Computed properties of KCuPS4 (I-4)

This crystal was derived from AgCuPS4 (I-4) by replacing Ag by K.

Method
Structure relaxed by PBEsol in the program GPAW. Also run on that structure: r2SCAN (VASP) and mBEEF (VASP). Relaxed separately: the machine-learned potential PET-OMat-S.

Computing times, on virtual CPUs of a shared AMD EPYC server
Method | k-points | One run
PBEsol (GPAW) | 9×9×9 | 7.3 min on 8 CPUs
r2SCAN (VASP) | 9×9×9 | not given
mBEEF (VASP) | 9×9×9 | not given
PET-OMat-S | n/a | under 1 s on 1 CPU
PBEsol+DMFT (w2dynamics) | 6×6×6 | not given
One run is the wall time to compute the 7-atom cell from scratch, at fixed geometry with those k-points, plus any analysis of its bands, orbitals and charges, which differs between methods. DMFT's k-points and times are for primitive cells, which can have fewer atoms, and one run covers its bands and all the iterations of its loop.

The cell's proportions changed by 35% as it relaxed. The formation energy's elemental references include orthorhombic P and the S8 molecule. mBEEF is a meta-GGA that was fitted to molecules, solids and adsorption together. mBEEF typically makes a semiconductor's gap 0.5 eV too narrow. The spins were started parallel, and another order may lie lower. A review of the runs doubts the spin moment per atom and band gap from PBEsol (GPAW), as the smearing may have much effect on the result.

Structure
The crystal is tetragonal (I-4). Its primitive cell in fractional coordinates:
a, b, c = 6.081, 6.081, 6.081 Å; α, β, γ = 112.03°, 112.03°, 104.46°
P 0.25 0.75 0.5
S 0.2412 0.6522 0.1309
S 0.3478 0.4787 0.589
S 0.5213 0.1103 0.8691
S 0.8897 0.7588 0.411
Cu 0.5 0.5 0
K 0 0 0

P has 4 S at 2.07 Å.

Properties
Property | Method and value
Band gap (eV) | PBEsol gives 0.03, r2SCAN gives 0.34, mBEEF gives 0.50
Formation energy (eV/atom) | PBEsol gives −0.463, PET-OMat-S gives −0.456
Spin moment per atom (μB) | PBEsol gives 0.13, r2SCAN gives 0.14, mBEEF gives 0.14
Volume per atom (Å³) | PBEsol gives 24.59, PET-OMat-S gives 25.93

The PBEsol gap is so narrow that the bands may be crossed or inverted. Dynamical mean-field theory (PBEsol+DMFT in w2dynamics; U = 9.4 eV and J = 0.98 eV on Cu d; a static U of 2 eV on P p and 3 eV on S p) describes the paramagnet at 600 K. Such results depend on U and J, and some true Mott insulators stay metals. The paramagnet is a bad metal, in which d electrons of Cu scatter too strongly to form quasiparticles, so it has no mass enhancement. It has no large unscreened d moment.

Stability
At 0 K, PET-OMat-S finds almost no stiffness against one strain.